Trigonal GaSbBN3 from first principles

This crystal was derived from GaAlBN3 (P3m1; itself made from BN by substitution) by replacing Al by Sb.

Method
PBE: plane-wave DFT (VASP), gave the structure
PET-OMAD-S: machine-learned potential, relaxed for itself
LAK: meta-GGA DFT (VASP), at the PBE geometry

Computing times, on virtual CPUs of a shared server
Method | k-points | One run
PBE (VASP) | 11×11×2 | 4.3 min on 1 CPU
LAK (VASP) | 11×11×2 | 9.3 min on 2 CPUs
PET-OMAD-S | n/a | under 1 s on 1 CPU
One run is the wall time to compute the 12-atom cell from scratch, at fixed geometry with those k-points, plus any analysis of its bands, orbitals and charges, which differs between methods.

A machine-learned potential finds that this structure, once disturbed, distorts and gains at least 278 meV per atom. The density of states is a broadened average over interpolated bands, and can be 20% or more from the value at the Fermi level itself. The orbitals' densities at the program's own Fermi level add up to more than the PBE density of states. Two such values in three are over 10% too low, and some by half.

Structure
The crystal is trigonal (P3m1). Its primitive cell in POSCAR format:
GaSbBN3
1.0
3.028 0 0
-1.514 2.6223 0
0 0 16.9553
B N Sb Ga
2 6 2 2
Direct
0.6667 0.3333 0.4898
0.6667 0.3333 0.8297
0 0 0.2416
0.6667 0.3333 0.017
0 0 0.517
0.6667 0.3333 0.3993
0 0 0.8575
0.6667 0.3333 0.7401
0.6667 0.3333 0.1638
0 0 0.6615
0 0 0.3561
0 0 0.9765

Properties
Property | Method and value
Formation energy (eV/atom) | PBE gives 0.222, PET-OMAD-S gives 0.054
Volume per atom (Å³) | PBE gives 11.22, PET-OMAD-S gives 10.96
Density of states within 0.4 eV of E_F (states/eV per atom) | PBE gives 0.29, LAK gives 0.22

It has no band gap in PBE, and the states at the Fermi level are mainly N p.

Stability
At 0 K, PET-OMAD-S finds it unstable, with imaginary vibration at the zone centre (down to 54i cm⁻¹). In PBE it is unstable against its elements.